Computed properties of Ca2CdO2I2 (C2/m)

Ca2CdO2I2 was derived from Ca2HgO2Br2 (C2/m) by replacing Br by I, then replacing Hg by Cd.

Method
We optimised the atoms and lattice with plane-wave r2SCAN in VASP, keeping the symmetry. We then ran the hybrid HSE06 (VASP) on the result. For comparison we relaxed it with PBEsol (VASP).

Computing times, on virtual CPUs of a shared Intel Xeon server
Method | k-points | One run
r2SCAN (VASP) | 7×7×7 | 3.8 min on 6 CPUs
PBEsol (VASP) | 7×7×7 | 3.5 min on 2 CPUs
LAK (VASP) | 7×7×7 | 3.1 min on 6 CPUs
HLE17 (VASP) | 7×7×7 | 8.4 min on 2 CPUs
r2SCANh (VASP) | 4×4×4 | 4.7 min on 16 CPUs
HSE06 (VASP) | 4×4×4 | 4.8 min on 16 CPUs
One run is the wall time to compute the 7-atom cell from scratch, at fixed geometry with those k-points, plus any analysis of its bands, orbitals and charges, which differs between methods.

Spin-orbit coupling is left out of the properties listed below, though the crystal holds I. The formation energy's elemental references include the I2 molecule. Optical values are for the mean permittivity over polarisations, from direct transitions, broadened by 0.1 eV or more, and lack excitons, local fields and phonons. They have a k-mesh of their own (12×12×12), which can leave them a few per cent off. For HSE06 they come from the transitions of r2SCAN, all moved by the difference between the direct gaps, which can jump by a few tenths of an eV where that gap changes its k-point or its bands. The onset of absorption is not the band gap. In tests on known crystals, it was typically 23% too low in PBEsol and 8% too low in r2SCAN, but 9% too high with the hybrid HSE06. In tests on transparent crystals, the index at 589 nm was typically 11% too high in PBEsol and 6% too high in r2SCAN, and 3 or 4% off with the hybrid HSE06.

Structure
{"space_group": "C2/m (No. 12)", "abc_angstrom": [12.153, 4.02, 8.25], "angles": [90, 123.2, 90], "sites": [["O", "4i", 0.195, 0, 0.0748], ["Ca", "4i", 0.7966, 0, 0.1946], ["I", "4i", 0.5728, 0, 0.3462], ["Cd", "2a", 0, 0, 0]]}

Properties
Band gap (eV): r2SCAN gives 3.28, HSE06 gives 3.71, PBEsol gives 2.61
Formation energy (eV/atom): r2SCAN gives −2.150, PBEsol gives −2.001
Volume per atom (Å³): r2SCAN gives 24.09, PBEsol gives 23.08
Onset of strong absorption (10 per μm), in eV: r2SCAN gives 4.25, HSE06 gives 4.66, PBEsol gives 3.73
Reflectance at 589 nm (%): r2SCAN gives 13.8, HSE06 gives 12.8, PBEsol gives 17.3
Refractive index at 589 nm: r2SCAN gives 2.19, HSE06 gives 2.12, PBEsol gives 2.42

In r2SCAN the gap is indirect; the valence edge is mainly I p.

Stability
At 0 K, PBEsol finds almost no stiffness against one strain, though local-orbital LDA in the program SIESTA finds no imaginary vibration at the zone centre.